Relaxed structures: NbMo3Fe8

In NbMo3Fe8, one Fe atom in 24 (site 4 of 4) was replaced by Mn or Ni. All runs used one cell of 36 atoms, in which the atoms and the lattice relaxed.

NbMo3Fe8 (P3m1), spin-polarized, relaxed in PBEsol (doubtful):
{"group": "P3m1", "cell": {"a": 4.637, "c": 7.672}, "sites": [["Fe", "1b", "1/3", "2/3", 0.0671], ["Fe", "1b", "1/3", "2/3", 0.5678], ["Fe", "3d", 0.1628, 0.3256, 0.3185], ["Fe", "3d", 0.5044, 0.0088, 0.8159], ["Mo", "1a", 0, 0, 0.6322], ["Mo", "1c", "2/3", "1/3", 0.1435], ["Mo", "1c", "2/3", "1/3", 0.4997], ["Nb", "1a", 0, 0, 0.0007]]}

NbMo3Fe8 (P3m1), spin-polarized, relaxed in r2SCAN (doubtful):
{"group": "P3m1", "cell": {"a": 4.826, "c": 7.879}, "sites": [["Fe", "1b", "1/3", "2/3", 0.0689], ["Fe", "1b", "1/3", "2/3", 0.5682], ["Fe", "3d", 0.1642, 0.3284, 0.3193], ["Fe", "3d", 0.5028, 0.0056, 0.8164], ["Mo", "1a", 0, 0, 0.6225], ["Mo", "1c", "2/3", "1/3", 0.1327], ["Mo", "1c", "2/3", "1/3", 0.5078], ["Nb", "1a", 0, 0, 0.0068]]}

Mn substituting for Fe (site 4 of 4) in NbMo3Fe8 (P3m1), 1 in 24, spin-polarized, relaxed in PBEsol (doubtful):
36
Lattice="-0.0007 0.0004 -7.6659 6.9598 4.0214 0.0004 6.9571 -4.0167 0.0009" pbc="T T T"
Fe 3.447 -1.99 -6.254
Fe 5.829 -1.991 -6.252
Fe 8.085 -1.988 -6.256
Fe 2.322 -0.035 -6.255
Fe 6.959 -0.032 -6.252
Fe 11.597 -0.033 -6.253
Fe 3.512 2.026 -6.255
Fe 5.768 2.03 -6.254
Fe 8.151 2.031 -6.253
Mo 0.006 0 -4.846
Mo 4.64 0.001 -4.848
Mo 9.281 -0.002 -4.845
Fe 2.336 1.331 -4.344
Fe 6.953 1.348 -4.349
Fe 11.59 1.346 -4.348
Mo 6.958 -1.337 -3.828
Mo 11.605 -1.328 -3.83
Mo 9.276 2.672 -3.831
Fe 8.079 -3.362 -2.442
Fe 4.627 -1.298 -2.442
Fe 9.272 -1.296 -2.442
Mn 3.505 0.656 -2.445
Fe 5.759 0.662 -2.442
Fe 8.143 0.664 -2.442
Fe 10.404 0.662 -2.439
Fe 12.778 0.657 -2.441
Fe 6.952 2.716 -2.44
Mo 6.958 -1.337 -1.099
Mo 4.65 2.687 -1.093
Mo 9.279 2.671 -1.092
Fe 2.338 1.33 -0.524
Fe 6.957 1.345 -0.517
Fe 11.594 1.344 -0.516
Nb 0.005 0.001 -0.008
Nb 4.645 -0.002 -0.003
Nb 9.28 -0.002 -0.007

Mn substituting for Fe (site 4 of 4) in NbMo3Fe8 (P3m1), 1 in 24, spin-polarized, relaxed in r2SCAN (doubtful):
36
Lattice="-0.0082 0.0047 -7.8597 7.2414 4.1598 0.0049 7.2597 -4.1914 0.0099" pbc="T T T"
Fe 6.059 -2.087 -6.408
Fe 8.427 -2.085 -6.404
Fe 10.886 -2.099 -6.407
Fe 2.409 -0.017 -6.416
Fe 7.244 -0.033 -6.408
Fe 12.069 -0.047 -6.406
Fe 6.016 2.098 -6.413
Fe 8.465 2.093 -6.411
Fe 10.841 2.071 -6.408
Mo 7.257 -4.18 -4.877
Mo 4.824 -0.005 -4.909
Mo 9.656 -0.024 -4.877
Fe 4.836 -2.789 -4.456
Fe 2.415 1.386 -4.462
Fe 7.241 1.376 -4.456
Mo 7.257 -1.41 -3.969
Mo 12.094 -1.408 -3.993
Mo 9.656 2.752 -3.998
Fe 8.425 -3.496 -2.507
Fe 4.849 -1.388 -2.502
Fe 9.648 -1.378 -2.507
Fe 13.297 0.644 -2.495
Mn 3.643 0.677 -2.502
Fe 6.034 0.665 -2.502
Fe 8.48 0.684 -2.5
Fe 10.858 0.664 -2.497
Fe 7.244 2.786 -2.502
Mo 2.429 -1.398 -1.042
Mo 7.248 -1.404 -1.049
Mo 4.833 2.766 -1.042
Fe 4.841 -2.793 -0.534
Fe 9.659 -2.796 -0.531
Fe 7.247 1.374 -0.534
Nb 7.267 -4.183 -0.048
Nb 4.848 -0.019 0.003
Nb 9.664 -0.032 -0.048

Ni substituting for Fe (site 4 of 4) in NbMo3Fe8 (P3m1), 1 in 24, spin-polarized, relaxed in PBEsol (doubtful):
36
Lattice="0.0014 -0.0008 -7.6538 6.963 4.0084 -0.0009 6.9731 -4.0259 -0.0017" pbc="T T T"
Fe 5.839 -1.996 -6.254
Fe 6.966 -0.044 -6.254
Fe 3.46 -1.997 -6.244
Fe 8.11 -2.006 -6.239
Fe 10.485 -2.003 -6.247
Fe 2.321 -0.039 -6.245
Fe 11.613 -0.048 -6.246
Fe 5.777 2.016 -6.244
Fe 8.155 2.015 -6.245
Mo 4.648 -0.007 -4.817
Mo 9.284 -0.003 -4.831
Mo 13.925 -0.016 -4.832
Fe 9.267 -2.674 -4.355
Fe 4.662 -2.685 -4.344
Fe 6.973 1.32 -4.344
Mo 11.609 -1.357 -3.834
Mo 2.324 -1.335 -3.832
Mo 6.968 -1.347 -3.845
Fe 5.847 -3.37 -2.441
Fe 8.104 -3.367 -2.435
Fe 4.679 -1.339 -2.432
Fe 9.286 -1.32 -2.435
Ni 3.514 0.648 -2.436
Fe 5.817 0.632 -2.432
Fe 8.159 0.636 -2.441
Fe 10.432 0.64 -2.442
Fe 6.969 2.695 -2.442
Mo 6.966 -1.346 -1.098
Mo 11.607 -1.347 -1.104
Mo 9.277 2.67 -1.104
Fe 9.28 -2.682 -0.512
Fe 6.974 1.328 -0.518
Fe 11.618 1.319 -0.518
Nb 4.636 -0.001 -0.014
Nb 9.287 -0.004 -0.005
Nb 13.928 -0.018 -0.006

Ni substituting for Fe (site 4 of 4) in NbMo3Fe8 (P3m1), 1 in 24, spin-polarized, relaxed in r2SCAN (doubtful):
36
Lattice="-0.001 0.0006 -7.8682 7.2332 4.1742 0.0006 7.2349 -4.1771 0.0013" pbc="T T T"
Fe 6.051 -2.078 -6.422
Fe 8.421 -2.078 -6.421
Fe 2.41 -0.02 -6.425
Fe 7.235 -0.026 -6.422
Fe 12.05 -0.027 -6.421
Fe 3.633 2.097 -6.425
Fe 6.008 2.102 -6.422
Fe 8.457 2.105 -6.422
Fe 10.827 2.095 -6.421
Mo 7.237 -4.171 -4.896
Mo 4.831 -0.006 -4.924
Mo 9.641 -0.007 -4.896
Fe 4.827 -2.783 -4.469
Fe 2.434 1.378 -4.457
Fe 7.234 1.387 -4.469
Mo 7.236 -1.394 -3.99
Mo 12.065 -1.385 -4
Mo 9.641 2.77 -4.001
Fe 6.042 -3.488 -2.508
Fe 8.414 -3.492 -2.516
Fe 4.813 -1.359 -2.514
Fe 9.642 -1.366 -2.516
Ni 3.634 0.685 -2.506
Fe 5.994 0.686 -2.514
Fe 8.452 0.686 -2.508
Fe 10.83 0.69 -2.511
Fe 7.226 2.802 -2.511
Mo 7.236 -1.394 -1.047
Mo 12.062 -1.384 -1.036
Mo 9.639 2.772 -1.037
Fe 2.425 1.384 -0.555
Fe 4.823 -2.781 -0.54
Fe 7.231 1.389 -0.54
Nb 7.237 -4.172 -0.053
Nb 9.642 -0.007 -0.053
Nb 4.83 -0.005 -0.034
